Relaxed structures: Ti8CN3

A uniaxial stress strained Ti8CN3 along [010]. Positive strain is tensile. Indices refer to the conventional cell of the ordered crystal (P2/m). On the tetragonal axes of the simpler crystal in which C and N aren't told apart, [010] is of the type <001>. The atoms and the rest of the lattice relaxed, so that the only stress is the imposed one.

Ti8CN3 (P2/m), relaxed in PBEsol (VASP):
{"group": "P2/m", "cell": {"a": 4.927, "b": 3.031, "c": 9.834, "beta": 90.03}, "sites": [["C", "1c", 0, 0, 0.5], ["N", "1a", 0, 0, 0], ["N", "2n", 0.4988, 0.5, 0.7515], ["Ti", "2m", 0.2982, 0, 0.1469], ["Ti", "2m", 0.2995, 0, 0.65], ["Ti", "2n", 0.2021, 0.5, 0.8989], ["Ti", "2n", 0.2027, 0.5, 0.3961]]}

Ti8CN3 (P2/m), +1.5% uniaxial strain along [010], relaxed in r2SCAN (VASP):
{"group": "P2/m", "cell": {"a": 4.95, "b": 3.101, "c": 9.879, "beta": 90.02}, "sites": [["C", "1c", 0, 0, 0.5], ["N", "1a", 0, 0, 0], ["N", "2n", 0.4988, 0.5, 0.2489], ["Ti", "2m", 0.2976, 0, 0.8531], ["Ti", "2m", 0.2999, 0, 0.3503], ["Ti", "2n", 0.2022, 0.5, 0.6038], ["Ti", "2n", 0.2023, 0.5, 0.1013]]}

Ti8CN3 (P2/m), +1.5% uniaxial strain along [010], relaxed in PBEsol (VASP):
{"group": "P2/m", "cell": {"a": 4.91, "b": 3.076, "c": 9.804, "beta": 90.0}, "sites": [["C", "1c", 0, 0, 0.5], ["N", "1a", 0, 0, 0], ["N", "2n", 0.499, 0.5, 0.7514], ["Ti", "2m", 0.2977, 0, 0.1471], ["Ti", "2m", 0.3, 0, 0.65], ["Ti", "2n", 0.2024, 0.5, 0.3962], ["Ti", "2n", 0.2025, 0.5, 0.899]]}

Ti8CN3 (P2/m), +3% uniaxial strain along [010], relaxed in r2SCAN (VASP):
{"group": "P2/m", "cell": {"a": 4.933, "b": 3.147, "c": 9.851, "beta": 90.05}, "sites": [["C", "1c", 0, 0, 0.5], ["N", "1a", 0, 0, 0], ["N", "2n", 0.499, 0.5, 0.249], ["Ti", "2m", 0.2967, 0, 0.853], ["Ti", "2m", 0.3, 0, 0.3503], ["Ti", "2n", 0.2023, 0.5, 0.6037], ["Ti", "2n", 0.2032, 0.5, 0.1012]]}

Ti8CN3 (P2/m), +3% uniaxial strain along [010], relaxed in PBEsol (VASP):
{"group": "P2/m", "cell": {"a": 4.893, "b": 3.122, "c": 9.775, "beta": 90.03}, "sites": [["C", "1c", 0, 0, 0.5], ["N", "1a", 0, 0, 0], ["N", "2n", 0.4992, 0.5, 0.2486], ["Ti", "2m", 0.297, 0, 0.8527], ["Ti", "2m", 0.3002, 0, 0.3498], ["Ti", "2n", 0.2023, 0.5, 0.6037], ["Ti", "2n", 0.2031, 0.5, 0.1008]]}

Ti8CN3 (P2/m), +4.5% uniaxial strain along [010], relaxed in r2SCAN (VASP):
{"group": "P2/m", "cell": {"a": 4.917, "b": 3.193, "c": 9.822, "beta": 90.09}, "sites": [["C", "1c", 0, 0, 0.5], ["N", "1a", 0, 0, 0], ["N", "2n", 0.4992, 0.5, 0.2491], ["Ti", "2m", 0.2958, 0, 0.853], ["Ti", "2m", 0.3001, 0, 0.3503], ["Ti", "2n", 0.2021, 0.5, 0.6037], ["Ti", "2n", 0.204, 0.5, 0.1012]]}

Ti8CN3 (P2/m), +4.5% uniaxial strain along [010], relaxed in PBEsol (VASP):
{"group": "P2/m", "cell": {"a": 4.877, "b": 3.167, "c": 9.745, "beta": 90.07}, "sites": [["C", "1c", 0, 0, 0.5], ["N", "1a", 0, 0, 0], ["N", "2n", 0.4994, 0.5, 0.2487], ["Ti", "2m", 0.2964, 0, 0.8526], ["Ti", "2m", 0.3005, 0, 0.3498], ["Ti", "2n", 0.2019, 0.5, 0.6038], ["Ti", "2n", 0.2036, 0.5, 0.1007]]}

Ti8CN3 (P2/m), +4.5% uniaxial strain along [010], other dimensions held, relaxed in r2SCAN (VASP):
{"group": "P2/m", "cell": {"a": 4.965, "b": 3.193, "c": 9.91, "beta": 90.01}, "sites": [["C", "1c", 0, 0, 0.5], ["N", "1a", 0, 0, 0], ["N", "2n", 0.4991, 0.5, 0.7509], ["Ti", "2m", 0.2963, 0, 0.147], ["Ti", "2m", 0.3002, 0, 0.6499], ["Ti", "2n", 0.202, 0.5, 0.3964], ["Ti", "2n", 0.2036, 0.5, 0.8988]]}

Ti8CN3 (P2/m), +4.5% uniaxial strain along [010], other dimensions held, relaxed in PBEsol (VASP):
{"group": "P2/m", "cell": {"a": 4.925, "b": 3.167, "c": 9.837, "beta": 90.03}, "sites": [["C", "1c", 0, 0, 0.5], ["N", "1a", 0, 0, 0], ["N", "2n", 0.4993, 0.5, 0.7513], ["Ti", "2m", 0.2968, 0, 0.1474], ["Ti", "2m", 0.3005, 0, 0.6504], ["Ti", "2n", 0.2019, 0.5, 0.3964], ["Ti", "2n", 0.2033, 0.5, 0.8993]]}
